Tetragonal Li2BaBiP from first principles

Li2BaBiP was modelled from Li2BaAsP (I4mm) by replacing As by Bi.

How was it computed?
VASP relaxed the cell in r2SCAN, with PBE PAW potentials (Li_sv, P, Ba_sv_GW, Bi_d), a 520 eV cutoff, Gaussian smearing of 0.1 eV. A copy was also relaxed with PBEsol (Quantum ESPRESSO), the machine-learned potential PET-OMat-S and MS-PBEl (VASP).

Computing times, on virtual CPUs of a shared Intel Xeon server
Method | k-points | One run
r2SCAN (VASP) | 8×8×8 | not given
r2SCAN (GPAW) | 8×8×8 | 2.7 min on 4 CPUs
PBEsol (Quantum ESPRESSO) | 8×8×8 | not given
LAK (VASP) | 8×8×8 | not given
MS-PBEl (VASP) | 8×8×8 | not given
HSE06 (VASP) | 8×8×8 | not given
PET-OMat-S | n/a | under 1 s on 1 CPU
One run is the wall time to compute the 5-atom cell from scratch, at fixed geometry with those k-points, plus any analysis of its bands, orbitals and charges, which differs between methods. HSE06 (VASP) takes its exact exchange from every second k-point along each axis.

The formation energy's elemental references include orthorhombic P. MS-PBEl is a meta-GGA “made simple”, meant for molecules on metals. The density of states is a broadened average over interpolated bands, and can be 20% or more from the value at the Fermi level itself.

Where are the atoms?
The crystal is tetragonal (I4mm). Its primitive cell in POSCAR format:
Li2BaBiP
1.0
0 -4.6647 0
-4.6647 0 0
2.3324 -2.3324 -5.6083
Li P Bi Ba
2 1 1 1
Direct
0.5072 0.9928 0.9856
0.0072 0.4928 0.9856
0.6218 0.3782 0.7565
0.8638 0.1362 0.2724
0.2384 0.7616 0.5233

What does the calculation predict?
Property | r2SCAN | PBEsol | PET-OMat-S | MS-PBEl
Formation energy (eV/atom) | −0.848 | −0.717 | −0.695 | −0.737
Volume per atom (Å³) | 24.41 | 23.67 | 24.89 | 24.58
Bulk modulus (GPa) | n/a | 37 | 36 | n/a
Density of states at E_F (states/eV per atom) | 0.06 | 0.21 | n/a | 0.10
Shear modulus (GPa) | n/a | 29 | 32 | n/a
Debye temperature from elasticity (K) | n/a | 261 | 276 | n/a
Highest phonon at Γ (cm⁻¹) | n/a | 361 | 347 | n/a

It has no band gap in r2SCAN, and the states at the Fermi level are mainly Bi p and P p.

What is known of its stability?
At 0 K, PBEsol finds no imaginary vibration at the zone centre.